Relaxed structures: CdHg2Te3

In CdHg2Te3, one Te atom in 12 (site 2 of 4) was replaced by Se or I. All runs used one cell of 24 atoms, in which the atoms and the lattice relaxed.

CdHg2Te3 (Pmm2), relaxed in PBEsol (our DFT code):
{"group": "Pmm2", "cell": {"a": 4.604, "b": 13.81, "c": 6.495}, "sites": [["Cd", "2h", 0.5, 0.3335, 0.4997], ["Hg", "1b", 0, 0.5, 0.9993], ["Hg", "1c", 0.5, 0, 0.5012], ["Hg", "2g", 0, 0.167, 0.0005], ["Te", "1a", 0, 0, 0.751], ["Te", "1d", 0.5, 0.5, 0.2501], ["Te", "2g", 0, 0.3334, 0.7481], ["Te", "2h", 0.5, 0.1668, 0.2508]]}

CdHg2Te3 (Pmm2), relaxed in r2SCAN+D4 (our DFT code):
{"group": "Pmm2", "cell": {"a": 4.627, "b": 13.885, "c": 6.528}, "sites": [["Cd", "2h", 0.5, 0.3335, 0.4997], ["Hg", "1b", 0, 0.5, 0.9993], ["Hg", "1c", 0.5, 0, 0.5013], ["Hg", "2g", 0, 0.1669, 0.0007], ["Te", "1a", 0, 0, 0.7508], ["Te", "1d", 0.5, 0.5, 0.2502], ["Te", "2g", 0, 0.3333, 0.748], ["Te", "2h", 0.5, 0.1668, 0.2507]]}

CdHg2Te3 (Pmm2), relaxed in SCAN+rVV10 (VASP):
{"group": "Pmm2", "cell": {"a": 4.59, "b": 13.766, "c": 6.467}, "sites": [["Cd", "2h", 0.5, 0.3332, 0.4961], ["Hg", "1b", 0, 0.5, 0.9947], ["Hg", "1c", 0.5, 0, 0.5087], ["Hg", "2g", 0, 0.1671, 0.0035], ["Te", "1a", 0, 0, 0.7536], ["Te", "1d", 0.5, 0.5, 0.2445], ["Te", "2g", 0, 0.3324, 0.7493], ["Te", "2h", 0.5, 0.1643, 0.2504]]}

CdHg2Te3 (Pmm2), relaxed in HSE06 (our DFT code):
{"group": "Pmm2", "cell": {"a": 4.638, "b": 13.924, "c": 6.544}, "sites": [["Cd", "2h", 0.5, 0.3333, 0.5], ["Hg", "1b", 0, 0.5, 0.9993], ["Hg", "1c", 0.5, 0, 0.4997], ["Hg", "2g", 0, 0.1664, 0], ["Te", "1a", 0, 0, 0.75], ["Te", "1d", 0.5, 0.5, 0.2504], ["Te", "2g", 0, 0.3333, 0.7501], ["Te", "2h", 0.5, 0.1666, 0.2502]]}

CdHg2Te3 (Pmm2), relaxed in HISS+SOC (our DFT code):
{"group": "Pmm2", "cell": {"a": 4.601, "b": 13.806, "c": 6.504}, "sites": [["Cd", "2h", 0.5, 0.3331, 0.5001], ["Hg", "1b", 0, 0.5, 0.9992], ["Hg", "1c", 0.5, 0, 0.4994], ["Hg", "2g", 0, 0.1658, 0.9998], ["Te", "1a", 0, 0, 0.7493], ["Te", "1d", 0.5, 0.5, 0.2492], ["Te", "2g", 0, 0.333, 0.752], ["Te", "2h", 0.5, 0.166, 0.2495]]}

CdHg2Te3 (Pmm2), relaxed in LDA (SIESTA):
{"group": "Pmm2", "cell": {"a": 4.573, "b": 13.705, "c": 6.429}, "sites": [["Cd", "2h", 0.5, 0.3337, 0.4979], ["Hg", "1b", 0, 0.5, 0.9979], ["Hg", "1c", 0.5, 0, 0.5051], ["Hg", "2g", 0, 0.1685, 0.0015], ["Te", "1a", 0, 0, 0.754], ["Te", "1d", 0.5, 0.5, 0.2483], ["Te", "2g", 0, 0.3335, 0.7465], ["Te", "2h", 0.5, 0.1662, 0.2515]]}

Se substituting for Te (site 2 of 4) in CdHg2Te3 (Pmm2), 1 in 12, relaxed in r2SCAN (our DFT code):
{"group": "Amm2", "cell": {"a": 13.875, "b": 9.263, "c": 13.045}, "sites": [["Cd", "8f", 0.3324, 0.2499, 0.7514], ["Hg", "2b", 0.5, 0, 0.0009], ["Hg", "2b", 0.5, 0, 0.5038], ["Hg", "4c", 0.1585, 0, 0.5017], ["Hg", "4c", 0.1664, 0, 0.9993], ["Hg", "4d", 0, 0.2399, 0.7427], ["Se", "2a", 0, 0, 0.6238], ["Te", "2a", 0, 0, 0.1253], ["Te", "4c", 0.3293, 0, 0.6258], ["Te", "4c", 0.3328, 0, 0.1264], ["Te", "4e", 0.5, 0.2493, 0.3757], ["Te", "8f", 0.1638, 0.2499, 0.3744]]}

Se substituting for Te (site 2 of 4) in CdHg2Te3 (Pmm2), 1 in 12, relaxed in PBEsol (our DFT code):
{"group": "Amm2", "cell": {"a": 13.741, "b": 9.172, "c": 12.915}, "sites": [["Cd", "8f", 0.3325, 0.2499, 0.7514], ["Hg", "2b", 0.5, 0, 0.001], ["Hg", "2b", 0.5, 0, 0.5034], ["Hg", "4c", 0.1588, 0, 0.5018], ["Hg", "4c", 0.1665, 0, 0.9993], ["Hg", "4d", 0, 0.2399, 0.7427], ["Se", "2a", 0, 0, 0.6237], ["Te", "2a", 0, 0, 0.1253], ["Te", "4c", 0.3295, 0, 0.6257], ["Te", "4c", 0.3328, 0, 0.1265], ["Te", "4e", 0.5, 0.2495, 0.3757], ["Te", "8f", 0.1639, 0.2499, 0.3743]]}

Se substituting for Te (site 2 of 4) in CdHg2Te3 (Pmm2), 1 in 12, relaxed in r2SCAN+D4 (our DFT code):
{"group": "Amm2", "cell": {"a": 13.816, "b": 9.222, "c": 12.986}, "sites": [["Cd", "8f", 0.3324, 0.2499, 0.7515], ["Hg", "2b", 0.5, 0, 0.0008], ["Hg", "2b", 0.5, 0, 0.5041], ["Hg", "4c", 0.1585, 0, 0.5015], ["Hg", "4c", 0.1664, 0, 0.9994], ["Hg", "4d", 0, 0.2397, 0.7426], ["Se", "2a", 0, 0, 0.6237], ["Te", "2a", 0, 0, 0.1254], ["Te", "4c", 0.3292, 0, 0.6257], ["Te", "4c", 0.3329, 0, 0.1265], ["Te", "4e", 0.5, 0.2493, 0.3757], ["Te", "8f", 0.1637, 0.25, 0.3743]]}

Se substituting for Te (site 2 of 4) in CdHg2Te3 (Pmm2), 1 in 12, relaxed in SCAN+rVV10 (VASP):
{"group": "Amm2", "cell": {"a": 13.702, "b": 9.153, "c": 12.869}, "sites": [["Cd", "8f", 0.3329, 0.2483, 0.2522], ["Hg", "2b", 0.5, 0, 0.5097], ["Hg", "2b", 0.5, 0, 0.9981], ["Hg", "4c", 0.1597, 0, 0.4988], ["Hg", "4c", 0.167, 0, 0.9989], ["Hg", "4d", 0, 0.242, 0.7414], ["Se", "2a", 0, 0, 0.6232], ["Te", "2a", 0, 0, 0.1243], ["Te", "4c", 0.3281, 0, 0.6264], ["Te", "4c", 0.3333, 0, 0.1244], ["Te", "4e", 0.5, 0.2467, 0.3784], ["Te", "8f", 0.1625, 0.2496, 0.8748]]}

Se substituting for Te (site 2 of 4) in CdHg2Te3 (Pmm2), 1 in 12, relaxed in HSE06 (our DFT code):
{"group": "Amm2", "cell": {"a": 13.841, "b": 9.236, "c": 13.011}, "sites": [["Cd", "8f", 0.3324, 0.2497, 0.2506], ["Hg", "2b", 0.5, 0, 0.0012], ["Hg", "2b", 0.5, 0, 0.5009], ["Hg", "4c", 0.1585, 0, 0.5022], ["Hg", "4c", 0.1657, 0, 0.9999], ["Hg", "4d", 0, 0.2415, 0.7455], ["Se", "2a", 0, 0, 0.625], ["Te", "2a", 0, 0, 0.1259], ["Te", "4c", 0.3298, 0, 0.6245], ["Te", "4c", 0.3327, 0, 0.1253], ["Te", "4e", 0.5, 0.2498, 0.875], ["Te", "8f", 0.1643, 0.2499, 0.3749]]}

Se substituting for Te (site 2 of 4) in CdHg2Te3 (Pmm2), 1 in 12, relaxed in HISS+SOC (our DFT code):
{"group": "Amm2", "cell": {"a": 13.746, "b": 9.146, "c": 12.927}, "sites": [["Cd", "8f", 0.332, 0.2498, 0.2513], ["Hg", "2b", 0.5, 0, 0.0013], ["Hg", "2b", 0.5, 0, 0.5024], ["Hg", "4c", 0.1581, 0, 0.5024], ["Hg", "4c", 0.1657, 0, 0.9996], ["Hg", "4d", 0, 0.241, 0.7441], ["Se", "2a", 0, 0, 0.6247], ["Te", "2a", 0, 0, 0.1253], ["Te", "4c", 0.3294, 0, 0.624], ["Te", "4c", 0.3325, 0, 0.1246], ["Te", "4e", 0.5, 0.2498, 0.3758], ["Te", "8f", 0.1632, 0.2497, 0.375]]}

Se substituting for Te (site 2 of 4) in CdHg2Te3 (Pmm2), 1 in 12, relaxed in LDA (SIESTA):
{"group": "Amm2", "cell": {"a": 13.639, "b": 9.109, "c": 12.79}, "sites": [["Cd", "8f", 0.3326, 0.2497, 0.7525], ["Hg", "2b", 0.5, 0, 0.0013], ["Hg", "2b", 0.5, 0, 0.5049], ["Hg", "4c", 0.16, 0, 0.5013], ["Hg", "4c", 0.1688, 0, 0.9988], ["Hg", "4d", 0, 0.2409, 0.7403], ["Se", "2a", 0, 0, 0.6224], ["Te", "2a", 0, 0, 0.1231], ["Te", "4c", 0.3292, 0, 0.6266], ["Te", "4c", 0.3332, 0, 0.1276], ["Te", "4e", 0.5, 0.249, 0.3767], ["Te", "8f", 0.1631, 0.2498, 0.3739]]}

I substituting for Te (site 2 of 4) in CdHg2Te3 (Pmm2), 1 in 12, relaxed in r2SCAN (our DFT code):
{"group": "Amm2", "cell": {"a": 14.092, "b": 9.354, "c": 13.232}, "sites": [["Cd", "8f", 0.3345, 0.2496, 0.2516], ["Hg", "2b", 0.5, 0, 0.5], ["Hg", "2b", 0.5, 0, 0.9989], ["Hg", "4c", 0.1749, 0, 0.0085], ["Hg", "4c", 0.1905, 0, 0.4812], ["Hg", "4d", 0, 0.2225, 0.2583], ["I", "2a", 0, 0, 0.6203], ["Te", "2a", 0, 0, 0.116], ["Te", "4c", 0.3355, 0, 0.6282], ["Te", "4c", 0.3384, 0, 0.1298], ["Te", "4e", 0.5, 0.2494, 0.8755], ["Te", "8f", 0.1678, 0.2429, 0.8738]]}

I substituting for Te (site 2 of 4) in CdHg2Te3 (Pmm2), 1 in 12, relaxed in PBEsol (our DFT code):
{"group": "Amm2", "cell": {"a": 13.938, "b": 9.256, "c": 13.085}, "sites": [["Cd", "8f", 0.3346, 0.2488, 0.2517], ["Hg", "2b", 0.5, 0, 0.4999], ["Hg", "2b", 0.5, 0, 0.9995], ["Hg", "4c", 0.1739, 0, 0.0069], ["Hg", "4c", 0.1876, 0, 0.4841], ["Hg", "4d", 0, 0.2262, 0.2567], ["I", "2a", 0, 0, 0.6198], ["Te", "2a", 0, 0, 0.1163], ["Te", "4c", 0.3355, 0, 0.6288], ["Te", "4c", 0.3376, 0, 0.1291], ["Te", "4e", 0.5, 0.2494, 0.8757], ["Te", "8f", 0.1676, 0.2433, 0.8738]]}

I substituting for Te (site 2 of 4) in CdHg2Te3 (Pmm2), 1 in 12, relaxed in r2SCAN+D4 (our DFT code):
{"group": "Amm2", "cell": {"a": 14.026, "b": 9.31, "c": 13.169}, "sites": [["Cd", "8f", 0.3343, 0.2499, 0.2521], ["Hg", "2b", 0.5, 0, 0.5007], ["Hg", "2b", 0.5, 0, 0.9989], ["Hg", "4c", 0.1758, 0, 0.0088], ["Hg", "4c", 0.19, 0, 0.481], ["Hg", "4d", 0, 0.2232, 0.257], ["I", "2a", 0, 0, 0.6191], ["Te", "2a", 0, 0, 0.1151], ["Te", "4c", 0.3352, 0, 0.6284], ["Te", "4c", 0.3389, 0, 0.1305], ["Te", "4e", 0.5, 0.2496, 0.8758], ["Te", "8f", 0.1673, 0.2424, 0.8737]]}

I substituting for Te (site 2 of 4) in CdHg2Te3 (Pmm2), 1 in 12, relaxed in SCAN+rVV10 (VASP):
{"group": "Amm2", "cell": {"a": 13.908, "b": 9.242, "c": 13.02}, "sites": [["Cd", "8f", 0.3331, 0.25, 0.253], ["Hg", "2b", 0.5, 0, 0.4986], ["Hg", "2b", 0.5, 0, 0.9994], ["Hg", "4c", 0.176, 0, 0.0086], ["Hg", "4c", 0.1918, 0, 0.4799], ["Hg", "4d", 0, 0.2183, 0.2564], ["I", "2a", 0, 0, 0.621], ["Te", "2a", 0, 0, 0.1129], ["Te", "4c", 0.3357, 0, 0.6272], ["Te", "4c", 0.3385, 0, 0.1293], ["Te", "4e", 0.5, 0.2488, 0.877], ["Te", "8f", 0.165, 0.2428, 0.8748]]}

I substituting for Te (site 2 of 4) in CdHg2Te3 (Pmm2), 1 in 12, relaxed in HSE06 (our DFT code):
{"group": "Amm2", "cell": {"a": 14.062, "b": 9.377, "c": 13.23}, "sites": [["Cd", "8f", 0.3349, 0.2491, 0.2509], ["Hg", "2b", 0.5, 0, 0.4994], ["Hg", "2b", 0.5, 0, 0.9994], ["Hg", "4c", 0.1727, 0, 0.0058], ["Hg", "4c", 0.1905, 0, 0.4826], ["Hg", "4d", 0, 0.2259, 0.2585], ["I", "2a", 0, 0, 0.6217], ["Te", "2a", 0, 0, 0.119], ["Te", "4c", 0.3362, 0, 0.6284], ["Te", "4c", 0.3369, 0, 0.1284], ["Te", "4e", 0.5, 0.2495, 0.8764], ["Te", "8f", 0.1678, 0.2443, 0.8741]]}

I substituting for Te (site 2 of 4) in CdHg2Te3 (Pmm2), 1 in 12, relaxed in LDA (SIESTA):
{"group": "Amm2", "cell": {"a": 13.81, "b": 9.184, "c": 12.946}, "sites": [["Cd", "8f", 0.3357, 0.247, 0.2525], ["Hg", "2b", 0.5, 0, 0.5048], ["Hg", "2b", 0.5, 0, 0.9991], ["Hg", "4c", 0.173, 0, 0.0022], ["Hg", "4c", 0.184, 0, 0.4889], ["Hg", "4d", 0, 0.2326, 0.2527], ["I", "2a", 0, 0, 0.619], ["Te", "2a", 0, 0, 0.1156], ["Te", "4c", 0.3343, 0, 0.6313], ["Te", "4c", 0.3362, 0, 0.1274], ["Te", "4e", 0.5, 0.248, 0.3777], ["Te", "8f", 0.167, 0.2458, 0.8728]]}
